Relaxed structures: VAl3

A uniaxial stress strained VAl3 along [110]. Positive strain is tensile. The atoms and the rest of the lattice relaxed, so that the only stress is the imposed one.

VAl3 (I4/mmm), -0.8% uniaxial strain along [110], relaxed in PBEsol (our DFT code):
{"group": "Fmmm", "cell": {"a": 5.244, "b": 5.289, "c": 8.257}, "sites": [["Al", "4b", 0, 0, 0.5], ["Al", "8f", 0.25, 0.25, 0.25], ["V", "4a", 0, 0, 0]]}

VAl3 (I4/mmm), -0.8% uniaxial strain along [110], relaxed in r2SCAN (our DFT code):
{"group": "Fmmm", "cell": {"a": 5.253, "b": 5.297, "c": 8.252}, "sites": [["Al", "4b", 0, 0, 0.5], ["Al", "8f", 0.25, 0.25, 0.25], ["V", "4a", 0, 0, 0]]}

VAl3 (I4/mmm), -0.8% uniaxial strain along [110], relaxed in PBE (CP2K):
{"group": "Fmmm", "cell": {"a": 5.278, "b": 5.324, "c": 8.306}, "sites": [["Al", "4b", 0, 0, 0.5], ["Al", "8f", 0.25, 0.25, 0.25], ["V", "4a", 0, 0, 0]]}

VAl3 (I4/mmm), -1.6% uniaxial strain along [110], relaxed in PBEsol (our DFT code):
{"group": "Fmmm", "cell": {"a": 5.202, "b": 5.292, "c": 8.268}, "sites": [["Al", "4b", 0, 0, 0.5], ["Al", "8f", 0.25, 0.25, 0.25], ["V", "4a", 0, 0, 0]]}

VAl3 (I4/mmm), -1.6% uniaxial strain along [110], relaxed in r2SCAN (our DFT code):
{"group": "Fmmm", "cell": {"a": 5.21, "b": 5.299, "c": 8.263}, "sites": [["Al", "4b", 0, 0, 0.5], ["Al", "8f", 0.25, 0.25, 0.25], ["V", "4a", 0, 0, 0]]}

VAl3 (I4/mmm), -1.6% uniaxial strain along [110], relaxed in PBE (CP2K):
{"group": "Fmmm", "cell": {"a": 5.236, "b": 5.326, "c": 8.317}, "sites": [["Al", "4b", 0, 0, 0.5], ["Al", "8f", 0.25, 0.25, 0.25], ["V", "4a", 0, 0, 0]]}

VAl3 (I4/mmm), -2.4% uniaxial strain along [110], relaxed in PBEsol (our DFT code):
{"group": "Fmmm", "cell": {"a": 5.16, "b": 5.294, "c": 8.279}, "sites": [["Al", "4b", 0, 0, 0.5], ["Al", "8f", 0.25, 0.25, 0.25], ["V", "4a", 0, 0, 0]]}

VAl3 (I4/mmm), -2.4% uniaxial strain along [110], relaxed in r2SCAN (our DFT code):
{"group": "Fmmm", "cell": {"a": 5.168, "b": 5.301, "c": 8.275}, "sites": [["Al", "4b", 0, 0, 0.5], ["Al", "8f", 0.25, 0.25, 0.25], ["V", "4a", 0, 0, 0]]}

VAl3 (I4/mmm), -2.4% uniaxial strain along [110], relaxed in PBE (CP2K):
{"group": "Fmmm", "cell": {"a": 5.193, "b": 5.329, "c": 8.327}, "sites": [["Al", "4b", 0, 0, 0.5], ["Al", "8f", 0.25, 0.25, 0.25], ["V", "4a", 0, 0, 0]]}

VAl3 (I4/mmm), -2.4% uniaxial strain along [110], other dimensions held, relaxed in PBEsol (our DFT code):
{"group": "Fmmm", "cell": {"a": 5.16, "b": 5.287, "c": 8.246}, "sites": [["Al", "4b", 0, 0, 0.5], ["Al", "8f", 0.25, 0.25, 0.25], ["V", "4a", 0, 0, 0]]}

VAl3 (I4/mmm), -2.4% uniaxial strain along [110], other dimensions held, relaxed in r2SCAN (our DFT code):
{"group": "Fmmm", "cell": {"a": 5.168, "b": 5.295, "c": 8.24}, "sites": [["Al", "4b", 0, 0, 0.5], ["Al", "8f", 0.25, 0.25, 0.25], ["V", "4a", 0, 0, 0]]}

VAl3 (I4/mmm), -2.4% uniaxial strain along [110], other dimensions held, relaxed in PBE (CP2K):
{"group": "Fmmm", "cell": {"a": 5.193, "b": 5.321, "c": 8.296}, "sites": [["Al", "4b", 0, 0, 0.5], ["Al", "8f", 0.25, 0.25, 0.25], ["V", "4a", 0, 0, 0]]}
